Relaxed structures: Ru2Pt3

Films of Ru2Pt3 with (10-11) faces were cut to different thicknesses. Each has the bulk's composition, and bare surfaces. Indices refer to the conventional cell of the ordered crystal (R-3m). On the cubic axes of the simpler crystal in which Ru and Pt aren't told apart, (10-11) is of the type {733}. The in-plane lattice was held at the bulk's, and all atoms relaxed.

Ru2Pt3 (R-3m), relaxed in r2SCAN+SOC:
{"group": "R-3m", "cell": {"a": 2.726, "c": 34.023}, "sites": [["Pt", "3a", 0, 0, 0], ["Pt", "6c", 0, 0, 0.4031], ["Ru", "6c", 0, 0, 0.1967]]}

The (10-11) surface of Ru2Pt3 (R-3m), 4.7 Å film, relaxed in r2SCAN:
10
Lattice="2.7246 0 0 -1.3623 11.382 0 0 0 17.2347" pbc="T T F"
Ru 1.362 6.469 7.02
Pt 0 2.286 7.323
Pt 0 11.369 7.433
Pt 1.362 9.026 7.474
Ru 0 4.686 8.188
Ru 0 7.189 9.047
Pt 0 0.506 9.802
Pt 1.362 2.85 9.76
Pt 0 9.589 9.912
Ru 1.362 5.406 10.215

The (10-11) surface of Ru2Pt3 (R-3m), 4.7 Å film, relaxed in PBEsol:
10
Lattice="2.7141 0 0 -1.357 11.2883 0 0 0 17.2347" pbc="T T F"
Ru 1.357 6.383 6.999
Pt 0 2.239 7.388
Pt 0 11.25 7.44
Pt 1.357 8.927 7.45
Ru 0 4.646 8.224
Ru 0 7.131 9.011
Pt 0 0.528 9.794
Pt 1.357 2.851 9.785
Pt 0 9.539 9.847
Ru 1.357 5.394 10.236

The (10-11) surface of Ru2Pt3 (R-3m), 7.0 Å film, relaxed in r2SCAN:
15
Lattice="2.7246 0 0 -1.3623 11.382 0 0 0 19.5794" pbc="T T F"
Pt 0 2.171 7.043
Ru 1.362 6.449 7.1
Pt 0 11.241 7.405
Pt 1.362 8.951 7.762
Ru 0 4.592 8.091
Ru 0 6.957 9.206
Pt 1.362 2.618 9.384
Pt 0 0.329 9.79
Pt 0 9.421 10.196
Ru 1.362 5.082 10.374
Ru 1.362 7.448 11.488
Pt 0 3.089 11.818
Pt 1.362 0.798 12.175
Ru 0 5.591 12.479
Pt 1.362 9.869 12.536

The (10-11) surface of Ru2Pt3 (R-3m), 7.0 Å film, relaxed in PBEsol:
15
Lattice="2.7141 0 0 -1.357 11.2883 0 0 0 19.5794" pbc="T T F"
Pt 0 2.104 7.143
Ru 1.357 6.325 7.092
Pt 0 11.099 7.432
Pt 1.357 8.817 7.711
Ru 0 4.508 8.133
Ru 0 6.89 9.181
Pt 1.357 2.593 9.475
Pt 0 0.326 9.79
Pt 0 9.348 10.104
Ru 1.357 5.051 10.398
Ru 1.357 7.433 11.446
Pt 0 3.123 11.868
Pt 1.357 0.842 12.147
Pt 1.357 9.836 12.437
Ru 0 5.615 12.488

The (10-11) surface of Ru2Pt3 (R-3m), 9.4 Å film, relaxed in r2SCAN:
20
Lattice="2.7246 0 0 -1.3623 11.382 0 0 0 21.9241" pbc="T T F"
Pt 0 2.245 6.779
Ru 1.362 6.632 7.148
Pt 0 11.352 7.414
Ru 0 4.692 8.023
Pt 1.362 9.094 8.023
Pt 1.362 2.57 9.077
Ru 0 6.937 9.265
Pt 0 0.25 9.803
Ru 1.362 4.995 10.285
Pt 0 9.329 10.508
Pt 0 2.875 11.417
Ru 1.362 7.209 11.639
Pt 1.362 0.573 12.121
Ru 0 5.267 12.659
Pt 1.362 9.634 12.847
Pt 1.362 3.11 13.901
Ru 0 7.512 13.902
Pt 0 0.852 14.51
Ru 1.362 5.572 14.776
Pt 0 9.96 15.145

The (10-11) surface of Ru2Pt3 (R-3m), 9.4 Å film, relaxed in PBEsol:
20
Lattice="2.7141 0 0 -1.357 11.2883 0 0 0 21.9241" pbc="T T F"
Pt 0 2.269 6.751
Ru 1.357 6.632 7.174
Pt 1.357 0.02 7.426
Ru 0 4.681 8.015
Pt 1.357 9.068 8.09
Pt 1.357 2.557 9.041
Ru 0 6.909 9.292
Pt 0 0.266 9.802
Ru 1.357 4.949 10.279
Pt 0 9.278 10.551
Pt 0 2.826 11.373
Ru 1.357 7.155 11.645
Pt 1.357 0.55 12.122
Ru 0 5.194 12.632
Pt 1.357 9.546 12.883
Pt 1.357 3.036 13.834
Ru 0 7.422 13.909
Pt 0 0.795 14.498
Ru 1.357 5.472 14.75
Pt 0 9.834 15.173

The (10-11) surface of Ru2Pt3 (R-3m), 9.4 Å film, relaxed in r2SCAN+SOC:
20
Lattice="2.7263 0 0 -1.3631 11.3677 0 0 0 21.9241" pbc="T T F"
Pt 0 2.265 6.751
Ru 1.363 6.648 7.152
Pt 0 11.366 7.403
Ru 0 4.7 8.01
Pt 1.363 9.112 8.048
Pt 1.363 2.567 9.05
Ru 0 6.948 9.268
Pt 0 0.255 9.797
Ru 1.363 4.993 10.272
Pt 0 9.33 10.531
Pt 0 2.859 11.393
Ru 1.363 7.196 11.653
Pt 1.363 0.566 12.127
Ru 0 5.241 12.656
Pt 1.363 9.622 12.874
Pt 1.363 3.077 13.876
Ru 0 7.489 13.914
Pt 0 0.823 14.521
Ru 1.363 5.541 14.773
Pt 0 9.924 15.173
